Relaxed structures: Ag2AlGaTe4

In Ag2AlGaTe4, one Al atom in 4 was replaced by Si or Co. All runs used one cell of 32 atoms, in which the atoms and the lattice relaxed.

Si substituting for Al in Ag2AlGaTe4 (I-4), 1 in 4, relaxed in PBE (VASP):
{"group": "I-4", "cell": {"a": 9.121, "c": 24.423}, "sites": [["Ag", "4e", 0, 0, 0.2478], ["Ag", "4f", 0, 0.5, 0.0006], ["Ag", "8g", 0.2463, 0.25, 0.3754], ["Al", "2a", 0, 0, 0], ["Al", "2c", 0, 0.5, 0.25], ["Al", "2d", 0, 0.5, 0.75], ["Ga", "8g", 0.2482, 0.2512, 0.1255], ["Si", "2b", 0, 0, 0.5], ["Te", "8g", 0.0054, 0.7379, 0.8132], ["Te", "8g", 0.0072, 0.2365, 0.5608], ["Te", "8g", 0.0074, 0.2399, 0.0617], ["Te", "8g", 0.0078, 0.7414, 0.3111]]}

Co substituting for Al in Ag2AlGaTe4 (I-4), 1 in 4, spin-polarized, relaxed in PBE (VASP):
{"group": "I-4", "cell": {"a": 9.008, "c": 24.527}, "sites": [["Ag", "4e", 0, 0, 0.2498], ["Ag", "4f", 0, 0.5, 0.5032], ["Ag", "8g", 0.2467, 0.7486, 0.624], ["Al", "2a", 0, 0, 0], ["Al", "2c", 0, 0.5, 0.25], ["Al", "2d", 0, 0.5, 0.75], ["Co", "2b", 0, 0, 0.5], ["Ga", "8g", 0.2441, 0.2487, 0.6238], ["Te", "8g", 0.0067, 0.2295, 0.5592], ["Te", "8g", 0.0074, 0.7409, 0.3124], ["Te", "8g", 0.0089, 0.7404, 0.8127], ["Te", "8g", 0.0096, 0.2424, 0.0616]]}
